Crystal record: ScTi2Mn3 (P4/mmm)

This crystal was modelled from ScTi2Fe3 (P4/mmm) by replacing Fe by Mn.

The geometry is from PBEsol (VASP, 500 eV cutoff) under symmetry constraints. Values from the machine-learned potential SevenNet-l3i5 follow a separate relaxation.

Computing times, on virtual CPUs of a shared Intel Xeon server
Method | k-points | One run
PBEsol (VASP) | 13×13×4 | not given
MS-B86bl (VASP) | 13×13×4 | not given
SevenNet-l3i5 | n/a | under 1 s on 1 CPU
PBEsol+DMFT (w2dynamics) | 16×16×6 | 13 min on 8 CPUs
One run is the wall time to compute the 6-atom cell from scratch, at fixed geometry with those k-points, plus any analysis of its bands, orbitals and charges, which differs between methods. DMFT's k-points and times are for primitive cells, which can have fewer atoms, and one run covers its bands and all the iterations of its loop.

The formation energy's elemental references include antiferromagnetic fcc Mn. The density of states is a broadened average over interpolated bands, and can be 20% or more from the value at the Fermi level itself. The spins were started parallel, and another order may lie lower.

The crystal is tetragonal (P4/mmm). Its primitive cell in extended XYZ format, in Å:
6
Lattice="3.0094 0 0 0 3.0094 0 0 0 9.1269" pbc="T T T"
Sc 0 0 0
Ti 0 0 3.086
Ti 0 0 6.041
Mn 1.505 1.505 4.563
Mn 1.505 1.505 1.751
Mn 1.505 1.505 7.376

Property | PBEsol | SevenNet-l3i5
Formation energy (eV/atom) | −0.128 | −0.237
Spin moment per atom (μB) | 0.54 | n/a
Volume per atom (Å³) | 13.78 | 14.32
Bulk modulus (GPa) | n/a | 125
Density of states at E_F (states/eV per atom) | 1.07 | n/a

It has no band gap in PBEsol, and the states at the Fermi level are mainly Mn d. Dynamical mean-field theory (PBEsol+DMFT in w2dynamics; U = 6 eV and J = 0.76 eV on Mn d; U = 3.7 eV and J = 0.57 eV on Ti d) describes the paramagnet at 600 K. Such results depend on U and J. The paramagnet is a metal whose quasiparticles are damped, so its mass enhancement is rough. It has a mass enhancement of 1.9 and unscreened d moments of up to 1.0 μB.

At 0 K, SevenNet-l3i5 finds no imaginary vibration in a supercell of 24 atoms.